Relaxed structures: GaAl4N2P3

Films of GaAl4N2P3 with (100) faces were cut to different thicknesses. Each has the bulk's composition, and bare surfaces. Indices refer to the conventional cell of the ordered crystal (I-4m2). The in-plane lattice was held at the bulk's, and all atoms relaxed.

GaAl4N2P3 (I-4m2), relaxed in r2SCAN+D3(BJ):
{"group": "I-4m2", "cell": {"a": 3.57, "c": 24.433}, "sites": [["Al", "4e", 0, 0, 0.1174], ["Al", "4e", 0, 0, 0.309], ["Ga", "2b", 0, 0, 0.5], ["N", "4f", 0, 0.5, 0.654], ["P", "2c", 0, 0.5, 0.25], ["P", "4f", 0, 0.5, 0.0583]]}

The (100) surface of GaAl4N2P3 (I-4m2), 3.6 Å film, relaxed in r2SCAN:
20
Lattice="3.5814 0 0 0 24.5754 0 0 0 14.7942" pbc="T T F"
P 0 5.822 3.719
Al 1.791 4.788 4.596
Al 0 7.916 4.635
N 1.791 8.592 4.848
Al 1.791 10.374 5.134
P 0 11.752 5.076
N 1.791 3.17 5.401
Al 0 2.505 5.626
P 0 0.278 6.184
Ga 0 12.384 7.264
Ga 1.791 0.097 7.53
P 1.791 12.566 8.611
Al 1.791 14.793 9.168
N 0 15.458 9.393
Al 0 22.662 9.66
P 1.791 24.04 9.718
N 0 20.88 9.946
Al 0 17.076 10.199
Al 1.791 20.204 10.159
P 1.791 18.11 11.075

The (100) surface of GaAl4N2P3 (I-4m2), 3.6 Å film, relaxed in PBEsol:
20
Lattice="3.5883 0 0 0 24.3708 0 0 0 14.7942" pbc="T T F"
P 0 5.768 3.688
Al 1.794 4.775 4.636
Al 0 7.818 4.719
N 1.794 8.482 4.958
P 0 11.663 5.056
Al 1.794 10.277 5.196
N 1.794 3.178 5.497
Al 0 2.514 5.705
P 0 0.261 6.181
Ga 0 12.282 7.254
Ga 1.794 0.097 7.54
P 1.794 12.447 8.613
Al 1.794 14.7 9.089
N 0 15.364 9.297
Al 0 22.462 9.598
P 1.794 23.848 9.738
N 0 20.667 9.836
Al 1.794 20.003 10.075
Al 0 16.961 10.158
P 1.794 17.954 11.106

The (100) surface of GaAl4N2P3 (I-4m2), 5.4 Å film, relaxed in r2SCAN:
30
Lattice="3.5814 0 0 0 24.5754 0 0 0 16.5883" pbc="T T F"
P 0 1.733 6.163
P 0 6.184 6.178
P 0 10.664 6.16
Al 1.791 15.093 6.745
N 0 15.712 6.734
N 0 20.742 6.736
Ga 1.791 0.499 6.752
Al 1.791 4.988 6.84
Al 1.791 9.454 6.831
Al 1.791 20.099 6.758
Al 0 2.851 8.294
N 1.791 3.798 8.294
Al 0 7.338 8.294
N 1.791 8.281 8.294
Ga 0 11.797 8.294
P 1.791 13.289 8.294
Al 0 16.803 8.294
P 1.791 18.287 8.294
Al 0 21.812 8.294
P 1.791 23.32 8.294
Al 1.791 4.988 9.748
Ga 1.791 0.499 9.836
Al 1.791 9.454 9.758
Al 1.791 15.093 9.844
Al 1.791 20.099 9.83
N 0 15.712 9.855
N 0 20.742 9.853
P 0 1.733 10.425
P 0 6.184 10.411
P 0 10.664 10.428

The (100) surface of GaAl4N2P3 (I-4m2), 5.4 Å film, relaxed in PBEsol:
30
Lattice="3.5883 0 0 0 24.3708 0 0 0 16.5883" pbc="T T F"
P 0 1.771 6.142
P 0 6.159 6.143
P 0 10.567 6.143
Al 1.794 14.979 6.743
N 0 15.564 6.719
N 0 20.574 6.715
Ga 1.794 0.552 6.786
Al 1.794 4.949 6.827
Al 1.794 9.317 6.818
Al 1.794 19.954 6.761
Al 0 2.83 8.294
N 1.794 3.781 8.294
Al 0 7.227 8.294
N 1.794 8.169 8.294
Ga 0 11.624 8.294
P 1.794 13.158 8.294
Al 0 16.649 8.294
P 1.794 18.127 8.294
Al 0 21.626 8.294
P 1.794 23.137 8.294
Ga 1.794 0.552 9.802
Al 1.794 4.949 9.762
Al 1.794 9.317 9.771
Al 1.794 14.979 9.845
Al 1.794 19.954 9.827
N 0 15.564 9.869
N 0 20.574 9.873
P 0 1.771 10.446
P 0 6.159 10.445
P 0 10.567 10.446

The (100) surface of GaAl4N2P3 (I-4m2), 7.2 Å film, relaxed in r2SCAN:
40
Lattice="3.5814 0 0 0 24.5754 0 0 0 18.3825" pbc="T T F"
Al 1.791 15.075 6.187
N 0 15.664 6.151
Al 1.791 20.35 6.244
P 0 10.236 6.296
N 0 20.946 6.317
P 0 2.022 6.639
P 0 6.116 6.939
Ga 1.791 0.715 7.07
Al 1.791 9.304 7.33
Al 0 16.905 7.548
P 1.791 18.373 7.463
Al 1.791 4.981 7.742
P 1.791 13.384 7.778
Ga 0 11.94 7.907
Al 0 21.866 7.94
P 1.791 23.317 8.222
Al 0 2.779 8.893
Al 0 7.406 8.902
N 1.791 8.369 8.941
N 1.791 3.717 9.108
N 0 16.004 9.274
N 0 20.657 9.441
Al 1.791 15.067 9.489
Al 1.791 19.694 9.481
P 0 11.029 10.16
Al 1.791 9.579 10.443
Ga 1.791 24.228 10.476
P 0 1.096 10.604
Al 0 17.269 10.64
Al 1.791 4.618 10.834
P 0 6.085 10.919
Al 0 21.591 11.053
Ga 0 13.003 11.312
P 1.791 18.403 11.443
P 1.791 14.31 11.744
Al 0 8.062 12.139
N 1.791 8.659 12.066
P 1.791 22.524 12.087
Al 0 2.787 12.196
N 1.791 3.376 12.232

The (100) surface of GaAl4N2P3 (I-4m2), 7.2 Å film, relaxed in PBEsol:
40
Lattice="3.5883 0 0 0 24.3708 0 0 0 18.3825" pbc="T T F"
Al 1.794 14.94 6.126
N 0 15.518 6.075
Al 1.794 20.232 6.209
P 0 10.079 6.274
N 0 20.821 6.276
P 0 2.081 6.691
P 0 6.071 6.974
Ga 1.794 0.765 7.129
Al 1.794 9.16 7.341
P 1.794 18.227 7.388
Al 0 16.762 7.477
P 1.794 13.244 7.718
Al 1.794 4.926 7.793
Ga 0 11.803 7.862
Al 0 21.702 7.926
P 1.794 23.142 8.252
Al 0 2.761 8.976
Al 0 7.333 8.962
N 1.794 8.276 8.987
N 1.794 3.679 9.185
N 0 15.865 9.198
Al 1.794 14.946 9.407
Al 1.794 19.519 9.42
N 0 20.462 9.396
P 0 10.957 10.131
Al 1.794 9.516 10.456
Ga 1.794 23.988 10.521
Al 0 17.112 10.589
P 0 1.058 10.664
Al 1.794 4.577 10.906
P 0 6.041 10.994
Al 0 21.345 11.042
Ga 0 12.95 11.253
P 1.794 18.257 11.409
P 1.794 14.267 11.691
N 1.794 8.636 12.107
P 1.794 22.265 12.108
Al 0 8.047 12.174
Al 0 2.754 12.256
N 1.794 3.332 12.307

The (100) surface of GaAl4N2P3 (I-4m2), 7.2 Å film, relaxed in r2SCAN+D3(BJ):
40
Lattice="3.5699 0 0 0 24.4318 0 0 0 18.3825" pbc="T T F"
N 0 15.578 6.145
Al 1.785 14.988 6.182
Al 1.785 20.239 6.246
P 0 10.17 6.286
N 0 20.835 6.317
P 0 2.02 6.639
P 0 6.081 6.93
Ga 1.785 0.712 7.073
Al 1.785 9.238 7.322
P 1.785 18.269 7.469
Al 0 16.806 7.552
Al 1.785 4.945 7.735
P 1.785 13.306 7.777
Ga 0 11.865 7.899
Al 0 21.738 7.948
P 1.785 23.183 8.235
Al 0 2.761 8.895
Al 0 7.359 8.897
N 1.785 8.316 8.937
N 1.785 3.692 9.109
N 0 15.908 9.274
N 0 20.532 9.445
Al 1.785 14.977 9.487
Al 1.785 19.575 9.486
P 0 10.967 10.148
Al 1.785 9.523 10.434
Ga 1.785 24.081 10.483
P 0 1.09 10.606
Al 0 17.161 10.648
Al 1.785 4.59 10.831
P 0 6.053 10.913
Al 0 21.454 11.061
Ga 0 12.928 11.31
P 1.785 18.296 11.452
P 1.785 14.236 11.744
Al 0 8.023 12.137
N 1.785 8.619 12.065
P 1.785 22.386 12.096
Al 0 2.772 12.201
N 1.785 3.362 12.238
